Tetragonal ScPdIn2 from first principles

This crystal was built from ZrPdIn2 (P4/mmm) by replacing Zr by Sc.

We optimised the atoms and lattice with plane-wave r2SCAN in our DFT code, keeping the symmetry. For comparison we relaxed it with PBEsol (our DFT code).

Computing times, on virtual CPUs of a shared AMD EPYC server
Method | k-points | One run
r2SCAN (our DFT code) | 11×11×5 | 29 s on 1 CPU
PBEsol (our DFT code) | 11×11×5 | 14 s on 1 CPU
r2SCAN+SOC (VASP) | 11×11×5 | not given
One run is the wall time to compute the 4-atom cell from scratch, at fixed geometry with those k-points, plus any analysis of its bands, orbitals and charges, which differs between methods.

The plasma energy is the unscreened one, from the bands' slopes on the Fermi surface, which was sampled on a fine grid of its own, and not on the k-mesh. It is not the plasmon's energy, which is shifted by transitions between bands. Among metals that have been measured, Drude fits to optical data mostly come within 10% of such values for simple and noble metals. They are up to about 40% lower for transition metals and their compounds, and lower still for strongly correlated ones. The mean over directions is a root mean square. The resistivity is only the part that phonons cause in a perfect, ordered crystal, by the Boltzmann equation with harmonic phonons and no thermal expansion. In tests, half of 74 compounds measured 1.1 to 2 times r2SCAN's value, or 1.2 to 2.1 times PBEsol's, in part from their defects. A quarter measured more, carbides often several times as much, and a few about a third less than was computed. The mean over directions is the inverse of the mean conductivity, and is near a polycrystal's value.

The crystal is tetragonal (P4/mmm). Its primitive cell in extended XYZ format, in Å:
4
Lattice="3.2764 0 0 0 3.2764 0 0 0 7.3941" pbc="T T T"
Sc 0 0 0
Pd 0 0 3.697
In 1.638 1.638 2.072
In 1.638 1.638 5.322

At 0 K, r2SCAN finds no imaginary vibration in a supercell of 128 atoms.

Property | r2SCAN | PBEsol
Formation energy (eV/atom) | −0.566 | −0.529
Volume per atom (Å³) | 19.84 | 19.34
Resistivity from phonons at 300 K (mean over directions), in μΩ cm | 24.2 | 23.3
Drude plasma energy (mean over directions), in eV | 4.87 | 4.82

It has no band gap in r2SCAN, and the states at the Fermi level are mainly Sc d.